CuGeNO (Pmc21)

The starting structure is a calculated one from the Open Quantum Materials Database.

We optimised the atoms and lattice with plane-wave r2SCAN in our DFT code, keeping the symmetry. We then ran the hybrid HSE06 (VASP) and LDA+U (GPAW; U = 5.0 eV on Cu 3d) on the result. For comparison we relaxed it with PBEsol (our DFT code).

Computing times, on virtual CPUs of a shared AMD EPYC server
Method | k-points | One run
r2SCAN (our DFT code) | 8×4×5 | 46 s on 1 CPU
PBEsol (our DFT code) | 8×4×5 | 25 s on 1 CPU
LDA+U (GPAW) | 8×4×5 | not given
mBEEF (VASP) | 8×4×5 | not given
r2SCAN+D3(BJ)-ATM (our DFT code) | 8×4×5 | 27 s on 1 CPU
HSE06 (VASP) | 4×2×3 | not given
DD-RSH-CAM (VASP) | 4×2×3 | not given
One run is the wall time to compute the 8-atom cell from scratch, at fixed geometry with those k-points, plus any analysis of its bands, orbitals and charges, which differs between methods. One run of DD-RSH-CAM (VASP) leaves out the run for its permittivity.

Property | Method and value
Band gap (eV) | r2SCAN gives 1.17, HSE06 gives 2.35, PBEsol gives 0.81, LDA+U gives 1.28
Formation energy (eV/atom) | r2SCAN gives −0.629, PBEsol gives −0.574
Volume per atom (Å³) | r2SCAN gives 13.18, PBEsol gives 13.13
Mean static permittivity | r2SCAN gives 8.1
Bulk modulus (GPa) | PBEsol gives 75
Harmonic-mean electron mass (m_e) | r2SCAN gives 0.521, PBEsol gives 0.536
Long-wavelength refractive index | r2SCAN gives 2.27
Shear modulus (GPa) | PBEsol gives 44
Debye temperature from elasticity (K) | PBEsol gives 407

In r2SCAN the gap is indirect; the valence edge is mainly Cu d; the conduction edge is mainly Ge s, N s and Cu d. The hybrid DD-RSH-CAM in the program VASP disagrees on the band gap, giving 3.23 eV. The machine-learned potential MACE-MPA-0 disagrees on the bulk modulus, giving 54 GPa.

At 0 K, r2SCAN finds no imaginary vibration at the zone centre.

The crystal is orthorhombic, Pmc21 (No. 26), with a = 3.065 Å, b = 6.744 Å, c = 5.100 Å. Its sites are N 2a (0, 0.205, 0.708); O 2b (1/2, 0.421, 0.318); Cu 2a (0, 0.011, 0.971); Ge 2b (1/2, 0.649, 0.152). Ge has 2 N at 1.84 and 2 O at 1.76 to 1.77 Å.